Relaxed structures: CuSiO3

Biaxial strain was applied to CuSiO3 in the (001) plane. Positive strain is tensile. The atoms and the rest of the lattice relaxed, so that the only stress is the imposed one.

CuSiO3 (Pmma), -1% biaxial strain in the (001) plane, spin-polarized, not the ground state, relaxed in r2SCAN+D3(BJ):
{"group": "Pmma", "cell": {"a": 8.513, "b": 2.801, "c": 4.682}, "sites": [["Cu", "2a", 0, 0, 0], ["O", "2e", 0.25, 0, 0.6006], ["O", "4j", 0.093, 0.5, 0.2185], ["Si", "2f", 0.25, 0.5, 0.4119]]}

CuSiO3 (Pmma), -1% biaxial strain in the (001) plane, spin-polarized, not the ground state, relaxed in rVV10:
{"group": "Pmma", "cell": {"a": 8.613, "b": 2.846, "c": 4.775}, "sites": [["Cu", "2a", 0, 0, 0], ["O", "2e", 0.25, 0, 0.5948], ["O", "4j", 0.0922, 0.5, 0.219], ["Si", "2f", 0.25, 0.5, 0.4092]]}

CuSiO3 (Pmma), -1% biaxial strain in the (001) plane, spin-polarized, not the ground state, relaxed in HSE06+D3(BJ):
{"group": "Pmma", "cell": {"a": 8.551, "b": 2.796, "c": 4.65}, "sites": [["Cu", "2a", 0, 0, 0], ["O", "2e", 0.25, 0, 0.6012], ["O", "4j", 0.0944, 0.5, 0.2167], ["Si", "2f", 0.25, 0.5, 0.411]]}

CuSiO3 (Pmma), -0.5% biaxial strain in the (001) plane, spin-polarized, not the ground state, relaxed in r2SCAN+D3(BJ):
{"group": "Pmma", "cell": {"a": 8.556, "b": 2.815, "c": 4.652}, "sites": [["Cu", "2a", 0, 0, 0], ["O", "2e", 0.25, 0, 0.5999], ["O", "4j", 0.0936, 0.5, 0.2171], ["Si", "2f", 0.25, 0.5, 0.4113]]}

CuSiO3 (Pmma), -0.5% biaxial strain in the (001) plane, spin-polarized, not the ground state, relaxed in rVV10:
{"group": "Pmma", "cell": {"a": 8.656, "b": 2.86, "c": 4.744}, "sites": [["Cu", "2a", 0, 0, 0], ["O", "2e", 0.25, 0, 0.5941], ["O", "4j", 0.0928, 0.5, 0.2176], ["Si", "2f", 0.25, 0.5, 0.4085]]}

CuSiO3 (Pmma), -0.5% biaxial strain in the (001) plane, spin-polarized, not the ground state, relaxed in HSE06+D3(BJ):
{"group": "Pmma", "cell": {"a": 8.594, "b": 2.81, "c": 4.622}, "sites": [["Cu", "2a", 0, 0, 0], ["O", "2e", 0.25, 0, 0.6001], ["O", "4j", 0.095, 0.5, 0.2152], ["Si", "2f", 0.25, 0.5, 0.4101]]}

CuSiO3 (Pmma), +0.5% biaxial strain in the (001) plane, spin-polarized, not the ground state, relaxed in r2SCAN+D3(BJ):
{"group": "Pmma", "cell": {"a": 8.642, "b": 2.843, "c": 4.591}, "sites": [["Cu", "2a", 0, 0, 0], ["O", "2e", 0.25, 0, 0.5983], ["O", "4j", 0.0948, 0.5, 0.2143], ["Si", "2f", 0.25, 0.5, 0.41]]}

CuSiO3 (Pmma), +0.5% biaxial strain in the (001) plane, spin-polarized, not the ground state, relaxed in rVV10:
{"group": "Pmma", "cell": {"a": 8.743, "b": 2.889, "c": 4.681}, "sites": [["Cu", "2a", 0, 0, 0], ["O", "2e", 0.25, 0, 0.5927], ["O", "4j", 0.094, 0.5, 0.2149], ["Si", "2f", 0.25, 0.5, 0.4073]]}

CuSiO3 (Pmma), +0.5% biaxial strain in the (001) plane, spin-polarized, not the ground state, relaxed in HSE06+D3(BJ):
{"group": "Pmma", "cell": {"a": 8.681, "b": 2.838, "c": 4.566}, "sites": [["Cu", "2a", 0, 0, 0], ["O", "2e", 0.25, 0, 0.5979], ["O", "4j", 0.0961, 0.5, 0.2122], ["Si", "2f", 0.25, 0.5, 0.4084]]}

CuSiO3 (Pmma), +1% biaxial strain in the (001) plane, spin-polarized, not the ground state, relaxed in r2SCAN+D3(BJ):
{"group": "Pmma", "cell": {"a": 8.685, "b": 2.857, "c": 4.56}, "sites": [["Cu", "2a", 0, 0, 0], ["O", "2e", 0.25, 0, 0.5975], ["O", "4j", 0.0953, 0.5, 0.2128], ["Si", "2f", 0.25, 0.5, 0.4094]]}

CuSiO3 (Pmma), +1% biaxial strain in the (001) plane, spin-polarized, not the ground state, relaxed in rVV10:
{"group": "Pmma", "cell": {"a": 8.787, "b": 2.904, "c": 4.649}, "sites": [["Cu", "2a", 0, 0, 0], ["O", "2e", 0.25, 0, 0.592], ["O", "4j", 0.0946, 0.5, 0.2135], ["Si", "2f", 0.25, 0.5, 0.4067]]}

CuSiO3 (Pmma), +1% biaxial strain in the (001) plane, spin-polarized, not the ground state, relaxed in HSE06+D3(BJ):
{"group": "Pmma", "cell": {"a": 8.724, "b": 2.852, "c": 4.536}, "sites": [["Cu", "2a", 0, 0, 0], ["O", "2e", 0.25, 0, 0.5969], ["O", "4j", 0.0966, 0.5, 0.2107], ["Si", "2f", 0.25, 0.5, 0.4076]]}

CuSiO3 (Pmma), +1% biaxial strain in the (001) plane, other dimensions held, spin-polarized, not the ground state, relaxed in r2SCAN+D3(BJ):
{"group": "Pmma", "cell": {"a": 8.685, "b": 2.857, "c": 4.622}, "sites": [["Cu", "2a", 0, 0, 0], ["O", "2e", 0.25, 0, 0.5903], ["O", "4j", 0.0952, 0.5, 0.2106], ["Si", "2f", 0.25, 0.5, 0.4048]]}

CuSiO3 (Pmma), +1% biaxial strain in the (001) plane, other dimensions held, spin-polarized, not the ground state, relaxed in rVV10:
{"group": "Pmma", "cell": {"a": 8.787, "b": 2.904, "c": 4.713}, "sites": [["Cu", "2a", 0, 0, 0], ["O", "2e", 0.25, 0, 0.5848], ["O", "4j", 0.0945, 0.5, 0.2112], ["Si", "2f", 0.25, 0.5, 0.4022]]}

CuSiO3 (Pmma), +1% biaxial strain in the (001) plane, other dimensions held, spin-polarized, not the ground state, relaxed in HSE06+D3(BJ):
{"group": "Pmma", "cell": {"a": 8.724, "b": 2.852, "c": 4.594}, "sites": [["Cu", "2a", 0, 0, 0], ["O", "2e", 0.25, 0, 0.5903], ["O", "4j", 0.0966, 0.5, 0.2085], ["Si", "2f", 0.25, 0.5, 0.4034]]}
